Monoclinic TaNbAs2SbP from first principles

This crystal was modelled from TaNbAs2P2 (Cm; itself made from NbAs2 by substitution) by replacing 50% of the P by Sb in an ordered pattern.

We optimised the atoms and lattice with plane-wave PBEsol in VASP, keeping the symmetry. For comparison we relaxed it with the machine-learned potential PET-OMat-S.

Computing times, on virtual CPUs of a shared server
Method | k-points | One run
PBEsol (VASP) | 11×11×3 | 3.8 min on 8 CPUs
PET-OMat-S | n/a | under 1 s on 1 CPU
One run is the wall time to compute the 12-atom cell from scratch, at fixed geometry with those k-points, plus any analysis of its bands, orbitals and charges, which differs between methods.

The formation energy's elemental references include orthorhombic P.

The crystal is monoclinic, Cm (No. 8), with a = 9.454 Å, b = 3.387 Å, c = 13.911 Å, β = 97.8°. Its sites are Sb 2a (0.363, 0, 0.2366), 2a (0.637, 0, 0.7627); P 2a (0.856, 0, 0.4489), 2a (0.644, 0, 0.0492); As 2a (0.103, 0, 0.2687), 2a (0.896, 0, 0.7320), 2a (0.352, 0, 0.9468), 2a (0.150, 0, 0.5548); Nb 2a (0.942, 0, 0.0920), 2a (0.559, 0, 0.4086); Ta 2a (0.439, 0, 0.5910), 2a (0.060, 0, 0.9085).

Formation energy (eV/atom): PBEsol gives −0.483, PET-OMat-S gives −0.385
Volume per atom (Å³): PBEsol gives 18.39, PET-OMat-S gives 19.22
Bulk modulus (GPa): PET-OMat-S gives 112

It has no band gap in PBEsol.

At 0 K, PET-OMat-S finds no imaginary vibration in a supercell of 48 atoms. Its PBEsol energy of mixing from TaNbAs2P2 and TaNbAs2Sb2 in the Cm structure is +30 meV/atom.